Relaxed structures: CaCo2P2

In CaCo2P2, every Co atom was replaced by Ni, Cu or Ru. Each began in the structure of CaCo2P2, and the atoms and the lattice relaxed within its symmetry.

CaCo2P2 (I4/mmm), spin-polarized, relaxed in BEEF-vdW (VASP):
{"group": "I4/mmm", "cell": {"a": 3.866, "c": 9.516}, "sites": [["Ca", "2a", 0, 0, 0], ["Co", "4d", 0, 0.5, 0.25], ["P", "4e", 0, 0, 0.3701]]}

CaCo2P2 (I4/mmm), spin-polarized, relaxed in HSE06 (our DFT code):
{"group": "I4/mmm", "cell": {"a": 3.883, "c": 9.241}, "sites": [["Ca", "2a", 0, 0, 0], ["Co", "4d", 0, 0.5, 0.25], ["P", "4e", 0, 0, 0.3659]]}

CaNi2P2 (I4/mmm), relaxed in r2SCAN (our DFT code):
{"group": "I4/mmm", "cell": {"a": 3.888, "c": 9.315}, "sites": [["Ca", "2a", 0, 0, 0], ["Ni", "4d", 0, 0.5, 0.25], ["P", "4e", 0, 0, 0.3753]]}

CaNi2P2 (I4/mmm), relaxed in HSE06 (our DFT code):
{"group": "I4/mmm", "cell": {"a": 3.897, "c": 9.21}, "sites": [["Ca", "2a", 0, 0, 0], ["Ni", "4d", 0, 0.5, 0.25], ["P", "4e", 0, 0, 0.3765]]}

CaRu2P2 (I4/mmm), held on the lattice of CaCo2P2, relaxed in r2SCAN (our DFT code):
{"group": "I4/mmm", "cell": {"a": 3.841, "c": 9.518}, "sites": [["Ca", "2a", 0, 0, 0], ["P", "4e", 0, 0, 0.3757], ["Ru", "4d", 0, 0.5, 0.25]]}

CaRu2P2 (I4/mmm), held on the lattice of CaCo2P2, relaxed in PBEsol (our DFT code):
{"group": "I4/mmm", "cell": {"a": 3.796, "c": 9.424}, "sites": [["Ca", "2a", 0, 0, 0], ["P", "4e", 0, 0, 0.3784], ["Ru", "4d", 0, 0.5, 0.25]]}

CaRu2P2 (I4/mmm), held on the lattice of CaCo2P2, relaxed in HSE06 (our DFT code):
{"group": "I4/mmm", "cell": {"a": 3.883, "c": 9.241}, "sites": [["Ca", "2a", 0, 0, 0], ["P", "4e", 0, 0, 0.3749], ["Ru", "4d", 0, 0.5, 0.25]]}
